Relaxed structures: La4Pt3Ag

In La4Pt3Ag, one Ag atom in 4 was replaced by Au or Pb. All runs used one cell of 32 atoms, in which the atoms and the lattice relaxed.

La4Pt3Ag (Pmm2), relaxed in r2SCAN:
{"group": "Pmm2", "cell": {"a": 4.008, "b": 4.656, "c": 11.18}, "sites": [["Ag", "1d", 0.5, 0.5, 0.9433], ["La", "1a", 0, 0, 0], ["La", "1b", 0, 0.5, 0.7176], ["La", "1c", 0.5, 0, 0.4986], ["La", "1d", 0.5, 0.5, 0.2385], ["Pt", "1a", 0, 0, 0.2701], ["Pt", "1b", 0, 0.5, 0.4547], ["Pt", "1c", 0.5, 0, 0.7765]]}

La4Pt3Ag (Pmm2), relaxed in PBEsol:
{"group": "Pmm2", "cell": {"a": 3.953, "b": 4.608, "c": 11.001}, "sites": [["Ag", "1c", 0.5, 0, 0.9429], ["La", "1a", 0, 0, 0.7173], ["La", "1b", 0, 0.5, 0.0005], ["La", "1c", 0.5, 0, 0.2369], ["La", "1d", 0.5, 0.5, 0.4994], ["Pt", "1a", 0, 0, 0.453], ["Pt", "1b", 0, 0.5, 0.2721], ["Pt", "1d", 0.5, 0.5, 0.7773]]}

La4Pt3Ag (Pmm2), relaxed in HSE06:
{"group": "Pmm2", "cell": {"a": 4.0, "b": 4.756, "c": 11.025}, "sites": [["Ag", "1d", 0.5, 0.5, 0.9412], ["La", "1a", 0, 0, 0.9991], ["La", "1b", 0, 0.5, 0.7158], ["La", "1c", 0.5, 0, 0.4989], ["La", "1d", 0.5, 0.5, 0.2389], ["Pt", "1a", 0, 0, 0.2742], ["Pt", "1b", 0, 0.5, 0.4521], ["Pt", "1c", 0.5, 0, 0.7792]]}

Au substituting for Ag in La4Pt3Ag (Pmm2), 1 in 4, relaxed in r2SCAN:
{"group": "Fmm2", "cell": {"a": 9.298, "b": 16.022, "c": 22.365}, "sites": [["Ag", "4a", 0, 0, 0.4035], ["Ag", "8c", 0, 0.2478, 0.4034], ["Au", "4a", 0, 0, 0.8998], ["La", "4a", 0, 0, 0.2558], ["La", "4a", 0, 0, 0.7568], ["La", "8b", 0.25, 0.25, 0.1253], ["La", "8c", 0, 0.1236, 0.0153], ["La", "8c", 0, 0.1249, 0.5165], ["La", "8c", 0, 0.2489, 0.2558], ["La", "8d", 0.2492, 0, 0.6261], ["La", "16e", 0.2462, 0.124, 0.8751], ["Pt", "8b", 0.25, 0.25, 0.4864], ["Pt", "8c", 0, 0.1249, 0.1474], ["Pt", "8c", 0, 0.1257, 0.648], ["Pt", "8d", 0.2477, 0, 0.4882], ["Pt", "16e", 0.2496, 0.1251, 0.74]]}

Au substituting for Ag in La4Pt3Ag (Pmm2), 1 in 4, relaxed in PBEsol:
{"group": "Fmm2", "cell": {"a": 9.202, "b": 15.802, "c": 22.018}, "sites": [["Ag", "4a", 0, 0, 0.4037], ["Ag", "8c", 0, 0.2478, 0.4036], ["Au", "4a", 0, 0, 0.9004], ["La", "4a", 0, 0, 0.2566], ["La", "4a", 0, 0, 0.7573], ["La", "8b", 0.25, 0.25, 0.1251], ["La", "8c", 0, 0.1238, 0.0155], ["La", "8c", 0, 0.1249, 0.5166], ["La", "8c", 0, 0.249, 0.2566], ["La", "8d", 0.2494, 0, 0.6257], ["La", "16e", 0.2464, 0.1241, 0.8749], ["Pt", "8b", 0.25, 0.25, 0.4862], ["Pt", "8c", 0, 0.1249, 0.1483], ["Pt", "8c", 0, 0.1257, 0.6488], ["Pt", "8d", 0.2481, 0, 0.4876], ["Pt", "16e", 0.2497, 0.1252, 0.739]]}

Au substituting for Ag in La4Pt3Ag (Pmm2), 1 in 4, relaxed in HSE06:
{"group": "Fmm2", "cell": {"a": 9.48, "b": 15.989, "c": 22.092}, "sites": [["Ag", "4a", 0, 0, 0.4043], ["Ag", "8c", 0, 0.2471, 0.4044], ["Au", "4a", 0, 0, 0.9012], ["La", "4a", 0, 0, 0.2556], ["La", "4a", 0, 0, 0.7566], ["La", "8b", 0.25, 0.25, 0.1253], ["La", "8c", 0, 0.1237, 0.0161], ["La", "8c", 0, 0.1247, 0.5173], ["La", "8c", 0, 0.2486, 0.2557], ["La", "8d", 0.2491, 0, 0.626], ["La", "16e", 0.2451, 0.1238, 0.8755], ["Pt", "8b", 0.25, 0.25, 0.4852], ["Pt", "8c", 0, 0.1247, 0.1487], ["Pt", "8c", 0, 0.1259, 0.6493], ["Pt", "8d", 0.248, 0, 0.4867], ["Pt", "16e", 0.2494, 0.1252, 0.738]]}

Pb substituting for Ag in La4Pt3Ag (Pmm2), 1 in 4, relaxed in r2SCAN:
{"group": "Fmm2", "cell": {"a": 9.29, "b": 16.12, "c": 22.568}, "sites": [["Ag", "4a", 0, 0, 0.6534], ["Ag", "8c", 0, 0.2457, 0.1548], ["La", "4a", 0, 0, 0.0036], ["La", "4a", 0, 0, 0.5044], ["La", "8b", 0.25, 0.25, 0.3757], ["La", "8c", 0, 0.1238, 0.7658], ["La", "8c", 0, 0.1248, 0.2684], ["La", "8c", 0, 0.2485, 0.0046], ["La", "8d", 0.2473, 0, 0.876], ["La", "16e", 0.2427, 0.1286, 0.6231], ["Pb", "4a", 0, 0, 0.1515], ["Pt", "8b", 0.25, 0.25, 0.2372], ["Pt", "8c", 0, 0.1252, 0.399], ["Pt", "8c", 0, 0.1264, 0.897], ["Pt", "8d", 0.2487, 0, 0.7402], ["Pt", "16e", 0.2487, 0.1266, 0.4896]]}

Pb substituting for Ag in La4Pt3Ag (Pmm2), 1 in 4, relaxed in PBEsol:
{"group": "Fmm2", "cell": {"a": 9.213, "b": 15.878, "c": 22.182}, "sites": [["Ag", "4a", 0, 0, 0.4041], ["Ag", "8c", 0, 0.2441, 0.9051], ["La", "4a", 0, 0, 0.2555], ["La", "4a", 0, 0, 0.7537], ["La", "8b", 0.25, 0.25, 0.1255], ["La", "8c", 0, 0.1245, 0.5158], ["La", "8c", 0, 0.1248, 0.0189], ["La", "8c", 0, 0.248, 0.7556], ["La", "8d", 0.2477, 0, 0.6258], ["La", "16e", 0.2411, 0.1288, 0.3731], ["Pb", "4a", 0, 0, 0.9014], ["Pt", "8b", 0.25, 0.25, 0.487], ["Pt", "8c", 0, 0.1252, 0.15], ["Pt", "8c", 0, 0.1264, 0.6476], ["Pt", "8d", 0.2496, 0, 0.4887], ["Pt", "16e", 0.2484, 0.1267, 0.2385]]}

Pb substituting for Ag in La4Pt3Ag (Pmm2), 1 in 4, relaxed in HSE06:
{"group": "Fmm2", "cell": {"a": 9.455, "b": 16.095, "c": 22.292}, "sites": [["Ag", "4a", 0, 0, 0.4038], ["Ag", "8c", 0, 0.247, 0.9058], ["La", "4a", 0, 0, 0.2544], ["La", "4a", 0, 0, 0.7537], ["La", "8b", 0.25, 0.25, 0.1259], ["La", "8c", 0, 0.1236, 0.5163], ["La", "8c", 0, 0.1248, 0.0193], ["La", "8c", 0, 0.2491, 0.7547], ["La", "8d", 0.2469, 0, 0.6263], ["La", "16e", 0.2452, 0.1286, 0.3737], ["Pb", "4a", 0, 0, 0.9021], ["Pt", "8b", 0.25, 0.25, 0.4862], ["Pt", "8c", 0, 0.1249, 0.1505], ["Pt", "8c", 0, 0.1266, 0.6481], ["Pt", "8d", 0.2499, 0, 0.9878], ["Pt", "16e", 0.249, 0.1269, 0.2376]]}
